Tetragonal SrPd4In6 from first principles

The starting structure is a calculated one from the Alexandria database (agm003662494).

How was it computed?
The geometry is from r2SCAN (our DFT code, 500 eV cutoff) under symmetry constraints. Values from PBEsol (our DFT code) and the machine-learned potential PET-OMat-S follow a separate relaxation.

Computing times, on virtual CPUs of a shared AMD EPYC server
Method | k-points | One run
r2SCAN (our DFT code) | 7×7×7 | 2.7 min on 1 CPU
r2SCAN (VASP) | 7×7×7 | not given
PBEsol (our DFT code) | 7×7×7 | 91 s on 1 CPU
mBEEF (VASP) | 7×7×7 | not given
r2SCAN+D3(BJ)-ATM (our DFT code) | 7×7×7 | 84 s on 1 CPU
HSE06 (our DFT code) | 7×7×7 | 1.7 min on 16 CPUs
PET-OMat-S | n/a | under 1 s on 1 CPU
One run is the wall time to compute the 11-atom cell from scratch, at fixed geometry with those k-points, plus any analysis of its bands, orbitals and charges, which differs between methods.

The density of states is a broadened average over interpolated bands, and can be 20% or more from the value at the Fermi level itself.

Where are the atoms?
data_SrPd4In6
_symmetry_space_group_name_H-M 'I-42m'
_symmetry_Int_Tables_number 121
_cell_length_a 7.036
_cell_length_b 7.036
_cell_length_c 10.002
_cell_angle_alpha 90
_cell_angle_beta 90
_cell_angle_gamma 90
loop_
_atom_site_label
_atom_site_fract_x
_atom_site_fract_y
_atom_site_fract_z
Sr1 0 0 0
Pd1 0.3268 0.3268 0.0775
In1 0 0.5 0
In2 0.1777 0.1777 0.2973

What is known of its stability?
At 0 K, PBEsol finds no imaginary vibration at the zone centre.

What does the calculation predict?
Property | r2SCAN | PBEsol | PET-OMat-S
Formation energy (eV/atom) | −0.582 | −0.520 | −0.512
Volume per atom (Å³) | 22.51 | 22.00 | 23.24
Bulk modulus (GPa) | n/a | 87 | 72
Density of states within 0.4 eV of E_F (states/eV per atom) | 0.43 | 0.45 | n/a
Shear modulus (GPa) | n/a | 31 | 28
Debye temperature from elasticity (K) | n/a | 233 | 223
Highest phonon at Γ (cm⁻¹) | n/a | 211 | 194

It has no band gap in r2SCAN. It has none in HSE06 either.